Relaxed structures: Cd2TiSnO6

In Cd2TiSnO6, every Cd atom was replaced by Mg, Cu or Zn. Each began in the structure of Cd2TiSnO6, and the atoms and the lattice relaxed within its symmetry.

Cd2TiSnO6 (R3), relaxed in PBE (SIESTA):
{"group": "R3", "cell": {"a": 5.461, "c": 15.029}, "sites": [["Cd", "3a", 0, 0, 0.3653], ["Cd", "3a", 0, 0, 0.6345], ["O", "9b", 0.0033, 0.6156, 0.4242], ["O", "9b", 0.0603, 0.3699, 0.9093], ["Sn", "3a", 0, 0, 0.8506], ["Ti", "3a", 0, 0, 0.1492]]}

Mg2TiSnO6 (R3), relaxed in PBE (SIESTA):
{"group": "R3", "cell": {"a": 5.258, "c": 14.162}, "sites": [["Mg", "3a", 0, 0, 0.3555], ["Mg", "3a", 0, 0, 0.6436], ["O", "9b", 0.0052, 0.2935, 0.2477], ["O", "9b", 0.0098, 0.6367, 0.4186], ["Sn", "3a", 0, 0, 0.8581], ["Ti", "3a", 0, 0, 0.1438]]}

Cu2TiSnO6 (R3), spin-polarized, unstable to distortion according to a learned potential, relaxed in PBEsol (VASP):
{"group": "R3", "cell": {"a": 5.173, "c": 13.803}, "sites": [["Cu", "3a", 0, 0, 0.3576], ["Cu", "3a", 0, 0, 0.6471], ["O", "9b", 0.03, 0.6848, 0.9137], ["O", "9b", 0.0429, 0.371, 0.4177], ["Sn", "3a", 0, 0, 0.1451], ["Ti", "3a", 0, 0, 0.8561]]}

Cu2TiSnO6 (R3), spin-polarized, unstable to distortion according to a learned potential, relaxed in PBE (SIESTA) (doubtful):
{"group": "R3", "cell": {"a": 5.275, "c": 13.975}, "sites": [["Cu", "3a", 0, 0, 0.3609], ["Cu", "3a", 0, 0, 0.645], ["O", "9b", 0.0318, 0.6893, 0.9135], ["O", "9b", 0.0484, 0.374, 0.4175], ["Sn", "3a", 0, 0, 0.1432], ["Ti", "3a", 0, 0, 0.8581]]}

Zn2TiSnO6 (R3), relaxed in PBEsol (VASP):
{"group": "R3", "cell": {"a": 5.199, "c": 13.948}, "sites": [["O", "9b", 0.0012, 0.2945, 0.7518], ["O", "9b", 0.0338, 0.6909, 0.9127], ["Sn", "3a", 0, 0, 0.1463], ["Ti", "3a", 0, 0, 0.854], ["Zn", "3a", 0, 0, 0.3655], ["Zn", "3a", 0, 0, 0.6404]]}

Zn2TiSnO6 (R3), relaxed in PBE (SIESTA):
{"group": "R3", "cell": {"a": 5.276, "c": 14.109}, "sites": [["O", "9b", 0.0374, 0.6955, 0.9137], ["O", "9b", 0.044, 0.375, 0.4186], ["Sn", "3a", 0, 0, 0.1435], ["Ti", "3a", 0, 0, 0.8559], ["Zn", "3a", 0, 0, 0.3635], ["Zn", "3a", 0, 0, 0.6401]]}

Zn2TiSnO6 (R3), held on the lattice of Cd2TiSnO6, relaxed in PBEsol (VASP):
{"group": "R3", "cell": {"a": 5.38, "c": 14.884}, "sites": [["O", "9b", 0.0041, 0.6541, 0.5658], ["O", "9b", 0.0134, 0.3025, 0.7504], ["Sn", "3a", 0, 0, 0.1515], ["Ti", "3a", 0, 0, 0.8498], ["Zn", "3a", 0, 0, 0.4082], ["Zn", "3a", 0, 0, 0.6416]]}

Zn2TiSnO6 (R3), held on the lattice of Cd2TiSnO6, relaxed in PBE (SIESTA):
{"group": "R3", "cell": {"a": 5.461, "c": 15.027}, "sites": [["O", "9b", 0.0182, 0.6779, 0.7679], ["O", "9b", 0.0459, 0.3675, 0.9173], ["Sn", "3a", 0, 0, 0.8503], ["Ti", "3a", 0, 0, 0.1491], ["Zn", "3a", 0, 0, 0.3568], ["Zn", "3a", 0, 0, 0.5881]]}
